Relaxed structures: Ru2CuAl3

Films of Ru2CuAl3 were cut with (110) or (101) faces. Each has the bulk's composition, and bare surfaces. Indices refer to the conventional cell of the ordered crystal (P4/mmm). On the cubic axes of the simpler crystal in which Cu and Ru aren't told apart, (110) is of the type {110} and (101) is of the type {310}. The in-plane lattice was held at the bulk's, and all atoms relaxed.

The (110) surface of Ru2CuAl3 (P4/mmm), 8.6 Å film, relaxed in r2SCAN:
24
Lattice="8.592 0 0 0 4.2934 0 0 0 19.4301" pbc="T T F"
Cu 0 2.147 6.438
Al 1.461 0 6.505
Al 7.131 0 6.505
Ru 2.821 2.147 6.506
Ru 5.771 2.147 6.506
Al 4.296 0 6.586
Al 1.491 2.147 8.568
Al 4.296 2.147 8.626
Al 7.101 2.147 8.568
Ru 2.775 0 8.683
Ru 5.817 0 8.683
Cu 0 0 8.761
Cu 0 2.147 10.669
Ru 2.775 2.147 10.747
Ru 5.817 2.147 10.747
Al 4.296 0 10.804
Al 1.491 0 10.863
Al 7.101 0 10.863
Al 4.296 2.147 12.844
Ru 2.821 0 12.924
Ru 5.771 0 12.924
Al 1.461 2.147 12.925
Al 7.131 2.147 12.925
Cu 0 0 12.992

The (110) surface of Ru2CuAl3 (P4/mmm), 8.6 Å film, relaxed in PBEsol:
24
Lattice="8.5672 0 0 0 4.2869 0 0 0 19.4301" pbc="T T F"
Cu 0 2.143 6.436
Al 1.461 0 6.486
Al 7.107 0 6.486
Ru 2.819 2.143 6.526
Ru 5.748 2.143 6.526
Al 4.284 0 6.575
Al 1.476 2.143 8.578
Al 4.284 2.143 8.645
Al 7.091 2.143 8.578
Cu 0 0 8.745
Ru 2.763 0 8.682
Ru 5.804 0 8.682
Cu 0 2.143 10.685
Ru 2.763 2.143 10.748
Ru 5.804 2.143 10.748
Al 4.284 0 10.785
Al 1.476 0 10.852
Al 7.091 0 10.852
Ru 2.819 0 12.904
Ru 5.748 0 12.904
Al 1.461 2.143 12.944
Al 4.284 2.143 12.855
Al 7.107 2.143 12.944
Cu 0 0 12.994

The (101) surface of Ru2CuAl3 (P4/mmm), 11.4 Å film, relaxed in r2SCAN:
24
Lattice="9.1126 0 0 0 3.0359 0 0 0 23.4415" pbc="T T F"
Ru 5.465 0 6.631
Al 0.651 1.518 6.635
Cu 7.962 0 7.409
Al 3.593 1.518 7.492
Ru 1.631 0 8.267
Al 6.163 1.518 8.414
Al 8.977 1.518 9.342
Ru 4.422 0 9.408
Cu 7.074 0 10.317
Al 2.523 1.518 10.29
Ru 0.619 0 11.186
Al 5.16 1.518 11.25
Al 7.996 1.518 12.192
Ru 3.424 0 12.256
Cu 6.082 0 13.124
Al 1.52 1.518 13.151
Ru 8.734 0 14.034
Al 4.179 1.518 14.099
Al 6.993 1.518 15.027
Ru 2.412 0 15.175
Al 0.45 1.518 15.95
Cu 5.193 0 16.033
Ru 7.691 0 16.811
Al 3.392 1.518 16.806

The (101) surface of Ru2CuAl3 (P4/mmm), 11.4 Å film, relaxed in PBEsol:
24
Lattice="9.0877 0 0 0 3.0313 0 0 0 23.4415" pbc="T T F"
Al 0.66 1.516 6.636
Ru 5.452 0 6.655
Cu 7.946 0 7.399
Al 3.573 1.516 7.482
Ru 1.629 0 8.283
Al 6.166 1.516 8.431
Al 8.947 1.516 9.344
Ru 4.408 0 9.405
Cu 7.056 0 10.326
Al 2.515 1.516 10.294
Ru 0.616 0 11.192
Al 5.152 1.516 11.247
Ru 3.416 0 12.25
Al 7.968 1.516 12.195
Cu 6.064 0 13.115
Al 1.517 1.516 13.147
Ru 8.711 0 14.036
Al 4.173 1.516 14.097
Al 6.954 1.516 15.011
Ru 2.403 0 15.159
Cu 5.174 0 16.043
Al 0.459 1.516 15.959
Ru 7.668 0 16.787
Al 3.373 1.516 16.806
